Computed properties of IrNiGe2 (Pmn21)

The starting structure is that of NiSi (Pnma), with Si replaced by Ge and half of the Ni replaced by Ir in one ordered arrangement.

Structure relaxed by PBE in the program Quantum ESPRESSO. Relaxed separately: the machine-learned potential PET-OMat-S.

Computing times, on virtual CPUs of a shared server
Method | k-points | One run
PBE (Quantum ESPRESSO) | 10×7×6 | 2.5 min on 8 CPUs
PET-OMat-S | n/a | under 1 s on 1 CPU
One run is the wall time to compute the 8-atom cell from scratch, at fixed geometry with those k-points, plus any analysis of its bands, orbitals and charges, which differs between methods.

The density of states is a broadened average over interpolated bands, and can be 20% or more from the value at the Fermi level itself. The orbitals' densities at the program's own Fermi level add up to more than the PBE density of states. Two such values in three are over 10% too low, and some by half. The properties listed below are for a state with no moment on Ni.

Orthorhombic, Pmn21 (No. 31), with a = 3.626 Å, b = 5.387 Å, c = 6.132 Å
Ni 2a (0, 0.752, 0.803)
Ge 2a (0, 0.947, 0.410), 2a (0, 0.437, 0.087)
Ir 2a (0, 0.254, 0.700)

Method | Formation energy (eV/atom) | Volume per atom (Å³) | Bulk modulus (GPa) | Density of states at E_F (states/eV per atom)
PBE | −0.334 | 14.97 | n/a | 0.20
PET-OMat-S | −0.325 | 15.04 | 145 | n/a

It has no band gap in PBE.

At 0 K, PET-OMat-S finds no imaginary vibration in a supercell of 64 atoms.